Relaxed structures: Cu2SiS3

Superlattices of Cu2SiS3 and Li2SiS3 were built with (001) interfaces. Each has n planes of Cu and then n of Li, and n was varied. Each stands free: its atoms and lattice relaxed, so the two kinds of layer share one in-plane lattice. The two pure crystals are given unstrained, in the same structure.

Cu2SiS3 (Cc), relaxed in PBEsol (GPAW):
{"group": "Cc", "cell": {"a": 6.283, "b": 11.043, "c": 6.281, "beta": 108.56}, "sites": [["Cu", "4a", 0.4977, 0.2437, 0.0015], ["Cu", "4a", 0.4989, 0.4134, 0.5003], ["S", "4a", 0.1136, 0.4234, 0.356], ["S", "4a", 0.1166, 0.259, 0.88], ["S", "4a", 0.1225, 0.085, 0.3812], ["Si", "4a", 0.4766, 0.0853, 0.4786]]}

LiCuSiS3 (P1), 2 + 2 superlattice, relaxed in PBEsol (GPAW):
24
Lattice="6.3545 -0.004 0.1381 -3.1808 5.6409 -0.0735 2.5704 -0.0109 12.1082" pbc="T T T"
Li -0.114 1.051 0.1
S 0.009 4.818 1.994
S 3.206 2.597 2.378
S 0.146 0.869 2.451
Si 2.151 0.907 2.961
Li 5.392 2.831 3.168
Li 2.19 4.555 3.154
S 2.377 0.817 5.217
S 5.529 2.939 5.497
S 2.415 4.654 5.501
Cu 4.534 0.972 6.093
Cu 1.353 2.702 6.061
Si 4.443 4.66 6.05
S 1.298 2.708 8.329
S 4.53 4.791 8.282
S 4.52 0.965 8.383
Si 6.554 0.963 8.986
Cu 0.338 4.668 9.018
Cu 3.471 2.876 9.075
S 6.628 0.831 11.197
S 3.41 3.006 11.337
S 0.354 4.77 11.297
Si 2.354 4.72 11.877
Li 5.601 2.827 12.153

Li2SiS3 (Cc), relaxed in PBEsol (GPAW):
{"group": "Cc", "cell": {"a": 6.438, "b": 11.964, "c": 6.186, "beta": 102.75}, "sites": [["Li", "4a", 0.006, 0.0943, 0.004], ["Li", "4a", 0.4922, 0.247, 0.9948], ["S", "4a", 0.1024, 0.4337, 0.3371], ["S", "4a", 0.1133, 0.2744, 0.8845], ["S", "4a", 0.1406, 0.0809, 0.4017], ["Si", "4a", 0.4713, 0.0815, 0.4755]]}
